Relaxed structures: Mo6IrCu

In Mo6IrCu, one Cu atom in 4 was replaced by Li, Ag or Pt. All runs used one cell of 32 atoms, in which the atoms and the lattice relaxed.

Mo6IrCu (Pm-3), relaxed in r2SCAN (our DFT code):
{"group": "Pm-3", "cell": {"a": 4.93}, "sites": [["Cu", "1a", 0, 0, 0], ["Ir", "1b", 0.5, 0.5, 0.5], ["Mo", "6g", 0, 0.2469, 0.5]]}

Mo6IrCu (Pm-3), relaxed in GAM (VASP):
{"group": "Pm-3", "cell": {"a": 4.95}, "sites": [["Cu", "1a", 0, 0, 0], ["Ir", "1b", 0.5, 0.5, 0.5], ["Mo", "6g", 0, 0.2487, 0.5]]}

Mo6IrCu (Pm-3), relaxed in r2SCAN+SOC (our DFT code):
{"group": "Pm-3", "cell": {"a": 4.93}, "sites": [["Cu", "1a", 0, 0, 0], ["Ir", "1b", 0.5, 0.5, 0.5], ["Mo", "6g", 0, 0.247, 0.5]]}

Mo6IrCu (Pm-3), relaxed in HSE06 (our DFT code):
{"group": "Pm-3", "cell": {"a": 4.906}, "sites": [["Cu", "1a", 0, 0, 0], ["Ir", "1b", 0.5, 0.5, 0.5], ["Mo", "6g", 0, 0.2468, 0.5]]}

Li substituting for Cu in Mo6IrCu (Pm-3), 1 in 4, relaxed in r2SCAN (our DFT code):
{"group": "Im-3", "cell": {"a": 9.861}, "sites": [["Cu", "6b", 0, 0, 0.5], ["Ir", "8c", 0.25, 0.25, 0.25], ["Li", "2a", 0, 0, 0], ["Mo", "24g", 0, 0.1229, 0.2513], ["Mo", "24g", 0, 0.3762, 0.2497]]}

Li substituting for Cu in Mo6IrCu (Pm-3), 1 in 4, relaxed in PBEsol (our DFT code):
{"group": "Im-3", "cell": {"a": 9.806}, "sites": [["Cu", "6b", 0, 0, 0.5], ["Ir", "8c", 0.25, 0.25, 0.25], ["Li", "2a", 0, 0, 0], ["Mo", "24g", 0, 0.1232, 0.2512], ["Mo", "24g", 0, 0.376, 0.2497]]}

Li substituting for Cu in Mo6IrCu (Pm-3), 1 in 4, relaxed in GAM (VASP):
{"group": "Im-3", "cell": {"a": 9.898}, "sites": [["Cu", "6b", 0, 0, 0.5], ["Ir", "8c", 0.25, 0.25, 0.25], ["Li", "2a", 0, 0, 0], ["Mo", "24g", 0, 0.1239, 0.2507], ["Mo", "24g", 0, 0.3754, 0.2496]]}

Li substituting for Cu in Mo6IrCu (Pm-3), 1 in 4, relaxed in r2SCAN+SOC (our DFT code):
{"group": "Im-3", "cell": {"a": 9.862}, "sites": [["Cu", "6b", 0, 0, 0.5], ["Ir", "8c", 0.25, 0.25, 0.25], ["Li", "2a", 0, 0, 0], ["Mo", "24g", 0, 0.1229, 0.2514], ["Mo", "24g", 0, 0.3762, 0.2498]]}

Li substituting for Cu in Mo6IrCu (Pm-3), 1 in 4, relaxed in HSE06 (our DFT code):
{"group": "Im-3", "cell": {"a": 9.811}, "sites": [["Cu", "6b", 0, 0, 0.5], ["Ir", "8c", 0.25, 0.25, 0.25], ["Li", "2a", 0, 0, 0], ["Mo", "24g", 0, 0.1227, 0.2514], ["Mo", "24g", 0, 0.3761, 0.2495]]}

Ag substituting for Cu in Mo6IrCu (Pm-3), 1 in 4, relaxed in r2SCAN (our DFT code):
{"group": "Im-3", "cell": {"a": 9.892}, "sites": [["Ag", "2a", 0, 0, 0], ["Cu", "6b", 0, 0, 0.5], ["Ir", "8c", 0.25, 0.25, 0.25], ["Mo", "24g", 0, 0.1248, 0.2576], ["Mo", "24g", 0, 0.3765, 0.2494]]}

Ag substituting for Cu in Mo6IrCu (Pm-3), 1 in 4, relaxed in PBEsol (our DFT code):
{"group": "Im-3", "cell": {"a": 9.836}, "sites": [["Ag", "2a", 0, 0, 0], ["Cu", "6b", 0, 0, 0.5], ["Ir", "8c", 0.25, 0.25, 0.25], ["Mo", "24g", 0, 0.1249, 0.2566], ["Mo", "24g", 0, 0.3763, 0.2496]]}

Ag substituting for Cu in Mo6IrCu (Pm-3), 1 in 4, relaxed in GAM (VASP):
{"group": "Im-3", "cell": {"a": 9.933}, "sites": [["Ag", "2a", 0, 0, 0], ["Cu", "6b", 0, 0, 0.5], ["Ir", "8c", 0.25, 0.25, 0.25], ["Mo", "24g", 0, 0.1255, 0.2561], ["Mo", "24g", 0, 0.3757, 0.2495]]}

Ag substituting for Cu in Mo6IrCu (Pm-3), 1 in 4, relaxed in r2SCAN+SOC (our DFT code):
{"group": "Im-3", "cell": {"a": 9.893}, "sites": [["Ag", "2a", 0, 0, 0], ["Cu", "6b", 0, 0, 0.5], ["Ir", "8c", 0.25, 0.25, 0.25], ["Mo", "24g", 0, 0.1249, 0.2575], ["Mo", "24g", 0, 0.3764, 0.2493]]}

Ag substituting for Cu in Mo6IrCu (Pm-3), 1 in 4, relaxed in HSE06 (our DFT code):
{"group": "Im-3", "cell": {"a": 9.848}, "sites": [["Ag", "2a", 0, 0, 0], ["Cu", "6b", 0, 0, 0.5], ["Ir", "8c", 0.25, 0.25, 0.25], ["Mo", "24g", 0, 0.1251, 0.2602], ["Mo", "24g", 0, 0.3762, 0.2485]]}

Pt substituting for Cu in Mo6IrCu (Pm-3), 1 in 4, relaxed in r2SCAN (our DFT code):
{"group": "Im-3", "cell": {"a": 9.883}, "sites": [["Cu", "6b", 0, 0, 0.5], ["Ir", "8c", 0.25, 0.25, 0.25], ["Mo", "24g", 0, 0.1249, 0.2552], ["Mo", "24g", 0, 0.3764, 0.2494], ["Pt", "2a", 0, 0, 0]]}

Pt substituting for Cu in Mo6IrCu (Pm-3), 1 in 4, relaxed in PBEsol (our DFT code):
{"group": "Im-3", "cell": {"a": 9.828}, "sites": [["Cu", "6b", 0, 0, 0.5], ["Ir", "8c", 0.25, 0.25, 0.25], ["Mo", "24g", 0, 0.125, 0.2545], ["Mo", "24g", 0, 0.3763, 0.2497], ["Pt", "2a", 0, 0, 0]]}

Pt substituting for Cu in Mo6IrCu (Pm-3), 1 in 4, relaxed in GAM (VASP):
{"group": "Im-3", "cell": {"a": 9.92}, "sites": [["Cu", "6b", 0, 0, 0.5], ["Ir", "8c", 0.25, 0.25, 0.25], ["Mo", "24g", 0, 0.1254, 0.2535], ["Mo", "24g", 0, 0.3757, 0.2497], ["Pt", "2a", 0, 0, 0]]}

Pt substituting for Cu in Mo6IrCu (Pm-3), 1 in 4, relaxed in r2SCAN+SOC (our DFT code):
{"group": "Im-3", "cell": {"a": 9.884}, "sites": [["Cu", "6b", 0, 0, 0.5], ["Ir", "8c", 0.25, 0.25, 0.25], ["Mo", "24g", 0, 0.125, 0.2549], ["Mo", "24g", 0, 0.3763, 0.2494], ["Pt", "2a", 0, 0, 0]]}

Pt substituting for Cu in Mo6IrCu (Pm-3), 1 in 4, relaxed in HSE06 (our DFT code):
{"group": "Im-3", "cell": {"a": 9.836}, "sites": [["Cu", "6b", 0, 0, 0.5], ["Ir", "8c", 0.25, 0.25, 0.25], ["Mo", "24g", 0, 0.1255, 0.2564], ["Mo", "24g", 0, 0.3761, 0.2492], ["Pt", "2a", 0, 0, 0]]}
